Relaxed structures: BaF2

In BaF2, one Ba atom in 8 was replaced by Ca, Cs or Lu. All runs used one cell of 24 atoms, in which the atoms and the lattice relaxed.

Ca substituting for Ba in BaF2 (Fm-3m), 1 in 8, relaxed in r2SCAN:
{"group": "Fm-3m", "cell": {"a": 12.215}, "sites": [["Ba", "4b", 0, 0, 0.5], ["Ba", "24d", 0, 0.25, 0.25], ["Ca", "4a", 0, 0, 0], ["F", "32f", 0.1175, 0.1175, 0.1175], ["F", "32f", 0.1257, 0.1257, 0.3743]]}

Ca substituting for Ba in BaF2 (Fm-3m), 1 in 8, relaxed in PBEsol:
{"group": "Fm-3m", "cell": {"a": 12.109}, "sites": [["Ba", "4b", 0, 0, 0.5], ["Ba", "24d", 0, 0.25, 0.25], ["Ca", "4a", 0, 0, 0], ["F", "32f", 0.1179, 0.1179, 0.1179], ["F", "32f", 0.1257, 0.1257, 0.3743]]}

Ca substituting for Ba in BaF2 (Fm-3m), 1 in 8, relaxed in r2SCAN+D3(BJ):
{"group": "Fm-3m", "cell": {"a": 12.176}, "sites": [["Ba", "4b", 0, 0, 0.5], ["Ba", "24d", 0, 0.25, 0.25], ["Ca", "4a", 0, 0, 0], ["F", "32f", 0.1175, 0.1175, 0.1175], ["F", "32f", 0.1257, 0.1257, 0.3743]]}

Cs substituting for Ba in BaF2 (Fm-3m), 1 in 8, spin-polarized, relaxed in r2SCAN:
{"group": "Fm-3m", "cell": {"a": 12.516}, "sites": [["Ba", "4b", 0, 0, 0.5], ["Ba", "24d", 0, 0.25, 0.25], ["Cs", "4a", 0, 0, 0], ["F", "32f", 0.1235, 0.1235, 0.3765], ["F", "32f", 0.1334, 0.1334, 0.1334]]}

Cs substituting for Ba in BaF2 (Fm-3m), 1 in 8, spin-polarized, relaxed in PBEsol:
{"group": "Fm-3m", "cell": {"a": 12.393}, "sites": [["Ba", "4b", 0, 0, 0.5], ["Ba", "24d", 0, 0.25, 0.25], ["Cs", "4a", 0, 0, 0], ["F", "32f", 0.1234, 0.1234, 0.3766], ["F", "32f", 0.133, 0.133, 0.133]]}

Cs substituting for Ba in BaF2 (Fm-3m), 1 in 8, spin-polarized, relaxed in r2SCAN+D3(BJ):
{"group": "Fm-3m", "cell": {"a": 12.473}, "sites": [["Ba", "4b", 0, 0, 0.5], ["Ba", "24d", 0, 0.25, 0.25], ["Cs", "4a", 0, 0, 0], ["F", "32f", 0.1236, 0.1236, 0.3764], ["F", "32f", 0.133, 0.133, 0.133]]}

Lu substituting for Ba in BaF2 (Fm-3m), 1 in 8, spin-polarized, relaxed in r2SCAN:
{"group": "F-43m", "cell": {"a": 12.199}, "sites": [["Ba", "4a", 0, 0, 0], ["Ba", "24g", 0.0053, 0.25, 0.25], ["F", "16e", 0.1067, 0.1067, 0.3933], ["F", "16e", 0.1104, 0.1104, 0.6104], ["F", "16e", 0.1202, 0.1202, 0.1202], ["F", "16e", 0.1293, 0.1293, 0.8707], ["Lu", "4b", 0, 0, 0.5]]}

Lu substituting for Ba in BaF2 (Fm-3m), 1 in 8, spin-polarized, relaxed in PBEsol:
{"group": "F-43m", "cell": {"a": 12.097}, "sites": [["Ba", "4a", 0, 0, 0], ["Ba", "24g", 0.005, 0.25, 0.25], ["F", "16e", 0.1074, 0.1074, 0.3926], ["F", "16e", 0.1108, 0.1108, 0.6108], ["F", "16e", 0.1204, 0.1204, 0.1204], ["F", "16e", 0.1291, 0.1291, 0.8709], ["Lu", "4b", 0, 0, 0.5]]}

Lu substituting for Ba in BaF2 (Fm-3m), 1 in 8, spin-polarized, relaxed in r2SCAN+D3(BJ):
{"group": "F-43m", "cell": {"a": 12.159}, "sites": [["Ba", "4a", 0, 0, 0], ["Ba", "24g", 0.0053, 0.25, 0.25], ["F", "16e", 0.1068, 0.1068, 0.3932], ["F", "16e", 0.1106, 0.1106, 0.6106], ["F", "16e", 0.1201, 0.1201, 0.1201], ["F", "16e", 0.1293, 0.1293, 0.8707], ["Lu", "4b", 0, 0, 0.5]]}
